Relaxed structures: CdSiAs2

The outermost plane of As on both faces of a (11-20) film of CdSiAs2 was replaced by P, Sb or Bi. The film has 16 atoms in its cell. They relaxed, at the in-plane lattice that an earlier step gave it.

A (11-20) film of CdSiAs2, about 8 Å thick (on the ordered crystal's own axes), relaxed in PBE (VASP):
16
Lattice="7.2705 -0.0001 0 -2.3809 6.8018 0 0 0 19.2409" pbc="T T F"
As 3.929 0.156 5.841
As 5.951 3.287 6.693
Cd 1.136 4.563 6.918
Si 5.689 0.932 7.061
Cd 2.71 0.767 8.237
Si 4.784 4.093 8.639
As 4.88 6.67 8.58
As 2.575 3.338 8.704
As 1.385 6.739 10.537
Si 5.975 0.692 10.602
As 6.071 3.27 10.661
Cd 1.52 4.168 11.004
Si 4.499 4.333 12.18
Cd 2.326 1.162 12.323
As 4.76 6.688 12.548
As 2.739 3.557 13.4

A (11-20) film of CdSiAs2, about 8 Å thick (on the ordered crystal's own axes), with P for the outermost As, relaxed in PBE (VASP):
16
Lattice="7.2705 -0.0001 0 -2.3809 6.8018 0 0 0 20.5595" pbc="T T F"
P 3.965 0.147 6.651
As 5.953 3.279 7.353
Cd 1.144 4.595 7.596
Si 5.662 0.916 7.733
Cd 2.691 0.78 8.893
As 4.881 6.661 9.231
Si 4.786 4.085 9.298
As 2.573 3.343 9.368
As 1.383 6.744 11.192
Si 5.976 0.685 11.262
As 6.072 3.26 11.328
Cd 1.5 4.181 11.666
Si 4.472 4.316 12.826
Cd 2.334 1.194 12.964
As 4.762 6.68 13.207
P 2.774 3.548 13.908

A (11-20) film of CdSiAs2, about 8 Å thick (on the ordered crystal's own axes), with Sb for the outermost As, relaxed in PBE (VASP):
16
Lattice="7.2705 -0.0001 0 -2.3809 6.8018 0 0 0 20.5595" pbc="T T F"
Sb 3.878 0.125 6.238
As 5.928 3.307 7.354
Cd 1.128 4.481 7.568
Si 5.728 0.96 7.7
Cd 2.736 0.775 8.854
As 4.887 6.699 9.246
Si 4.786 4.118 9.309
As 2.583 3.341 9.399
As 1.393 6.742 11.161
Si 5.977 0.717 11.25
As 6.077 3.298 11.313
Cd 1.546 4.176 11.705
Si 4.537 4.361 12.859
Cd 2.319 1.081 12.992
As 4.738 6.708 13.206
Sb 2.687 3.526 14.322

A (11-20) film of CdSiAs2, about 8 Å thick (on the ordered crystal's own axes), with Bi for the outermost As, relaxed in PBE (VASP):
16
Lattice="7.2705 -0.0001 0 -2.3809 6.8018 0 0 0 20.5595" pbc="T T F"
Bi 3.858 0.133 6.123
As 5.924 3.311 7.357
Cd 1.123 4.468 7.565
Si 5.739 0.966 7.689
Cd 2.754 0.762 8.854
As 4.885 6.706 9.25
Si 4.786 4.126 9.312
As 2.586 3.334 9.396
Si 5.976 0.725 11.248
As 1.396 6.735 11.164
As 6.075 3.305 11.31
Cd 1.564 4.163 11.706
Si 4.549 4.367 12.871
Cd 2.314 1.067 12.995
As 4.733 6.712 13.203
Bi 2.667 3.534 14.436
